BeAg2SiS4 (I-4)

The starting structure is a calculated one from the Alexandria database (agm004786057).

The geometry is from r2SCAN (our DFT code, 500 eV cutoff) under symmetry constraints. Single-point runs followed with the hybrid HSE06 (VASP). Values from PBEsol (our DFT code) and the machine-learned potential PET-OMat-S follow a separate relaxation.

Computing times, on virtual CPUs of a shared AMD EPYC server
Method | k-points | One run
r2SCAN (our DFT code) | 7×7×7 | 45 s on 1 CPU
PBEsol (our DFT code) | 7×7×7 | 40 s on 1 CPU
r2SCAN+SOC (our DFT code) | 7×7×7 | 2.2 min on 1 CPU
DD-PBE0 (VASP) | 4×4×4 | not given
HSE06 (VASP) | 4×4×4 | not given
PET-OMat-S | n/a | under 1 s on 1 CPU
One run is the wall time to compute the 8-atom cell from scratch, at fixed geometry with those k-points, plus any analysis of its bands, orbitals and charges, which differs between methods. One run of DD-PBE0 (VASP) leaves out the run for its permittivity.

The formation energy's elemental references include the S8 molecule.

The crystal is tetragonal (I-4). Its primitive cell in POSCAR format:
BeAg2SiS4
1.0
-2.8142 2.8142 4.825
2.8142 -2.8142 4.825
2.8142 2.8142 -4.825
Be Si S Ag
1 1 4 2
Direct
0.5 0.5 0
0.75 0.25 0.5
0.4374 0.8732 0.0641
0.1268 0.1909 0.5642
0.8091 0.3733 0.9359
0.6267 0.5626 0.4358
0 0 0
0.25 0.75 0.5

Be has 4 S at 2.12 Å; Si has 4 S at 2.14 Å; Ag has 4 S at 2.55 to 2.57 Å.

Property | r2SCAN | HSE06 | PBEsol | PET-OMat-S
Band gap (eV) | 2.70 | 3.42 | 2.15 | n/a
Formation energy (eV/atom) | −0.682 | n/a | −0.579 | −0.556
Volume per atom (Å³) | 19.11 | n/a | 18.55 | 19.43
Mean static permittivity | 8.4 | n/a | 9.1 | n/a
Bulk modulus (GPa) | n/a | n/a | 80 | 68
Harmonic-mean electron mass (m_e) | 0.260 | n/a | 0.234 | n/a
Harmonic-mean hole mass (m_e) | 0.94 | n/a | 0.89 | n/a

In r2SCAN the gap is indirect; the valence edge is mainly S p and Ag d; the conduction edge is mainly Ag s and S s.

At 0 K, r2SCAN finds no imaginary vibration at the zone centre.